Relaxed structures: Ba3Ta2TiO9

In Ba3Ta2TiO9, a fraction x of the Ta atoms was replaced by Nb. Every composition used one cell of 15 atoms with 2 of these sites, and the atoms and the lattice relaxed.

Ba3Ta2TiO9 (P-3m1), relaxed in PBEsol (VASP):
{"group": "P-3m1", "cell": {"a": 5.719, "c": 7.01}, "sites": [["Ba", "1a", 0, 0, 0], ["Ba", "2d", "1/3", "2/3", 0.3375], ["O", "3e", 0, 0.5, 0], ["O", "6i", 0.1668, 0.3336, 0.667], ["Ta", "2d", "1/3", "2/3", 0.8279], ["Ti", "1b", 0, 0, 0.5]]}

Ba3Ta2TiO9 (P-3m1), relaxed in SG4 (VASP):
{"group": "P-3m1", "cell": {"a": 5.718, "c": 7.009}, "sites": [["Ba", "1a", 0, 0, 0], ["Ba", "2d", "1/3", "2/3", 0.3375], ["O", "3e", 0, 0.5, 0], ["O", "6i", 0.1668, 0.3337, 0.6671], ["Ta", "2d", "1/3", "2/3", 0.8279], ["Ti", "1b", 0, 0, 0.5]]}

Ba3TaNbTiO9 (P3m1), relaxed in PBEsol (VASP):
{"group": "P3m1", "cell": {"a": 5.717, "c": 7.006}, "sites": [["Ba", "1a", 0, 0, 0.9994], ["Ba", "1b", "1/3", "2/3", 0.3372], ["Ba", "1c", "2/3", "1/3", 0.6639], ["Nb", "1b", "1/3", "2/3", 0.8272], ["O", "3d", 0.1657, 0.3314, 0.6655], ["O", "3d", 0.3338, 0.1669, 0.3331], ["O", "3d", 0.501, 0.002, 0.0009], ["Ta", "1c", "2/3", "1/3", 0.1711], ["Ti", "1a", 0, 0, 0.5029]]}

Ba3TaNbTiO9 (P3m1), relaxed in SG4 (VASP):
{"group": "P3m1", "cell": {"a": 5.715, "c": 7.003}, "sites": [["Ba", "1a", 0, 0, 0.9993], ["Ba", "1b", "1/3", "2/3", 0.3372], ["Ba", "1c", "2/3", "1/3", 0.6639], ["Nb", "1b", "1/3", "2/3", 0.8271], ["O", "3d", 0.1658, 0.3316, 0.6657], ["O", "3d", 0.3339, 0.1669, 0.333], ["O", "3d", 0.501, 0.0019, 0.0008], ["Ta", "1c", "2/3", "1/3", 0.1711], ["Ti", "1a", 0, 0, 0.5029]]}

Ba3Nb2TiO9 (P-3m1), relaxed in r2SCAN (VASP):
{"group": "P-3m1", "cell": {"a": 5.752, "c": 7.048}, "sites": [["Ba", "1a", 0, 0, 0], ["Ba", "2d", "1/3", "2/3", 0.3361], ["Nb", "2d", "1/3", "2/3", 0.8286], ["O", "3e", 0, 0.5, 0], ["O", "6i", 0.1662, 0.3324, 0.666], ["Ti", "1b", 0, 0, 0.5]]}

Ba3Nb2TiO9 (P-3m1), relaxed in PBEsol (VASP):
{"group": "P-3m1", "cell": {"a": 5.712, "c": 7.0}, "sites": [["Ba", "1a", 0, 0, 0], ["Ba", "2d", "1/3", "2/3", 0.3363], ["Nb", "2d", "1/3", "2/3", 0.8286], ["O", "3e", 0, 0.5, 0], ["O", "6i", 0.1659, 0.3318, 0.6657], ["Ti", "1b", 0, 0, 0.5]]}

Ba3Nb2TiO9 (P-3m1), relaxed in SG4 (VASP):
{"group": "P-3m1", "cell": {"a": 5.71, "c": 6.997}, "sites": [["Ba", "1a", 0, 0, 0], ["Ba", "2d", "1/3", "2/3", 0.3363], ["Nb", "2d", "1/3", "2/3", 0.8286], ["O", "3e", 0, 0.5, 0], ["O", "6i", 0.166, 0.332, 0.6658], ["Ti", "1b", 0, 0, 0.5]]}
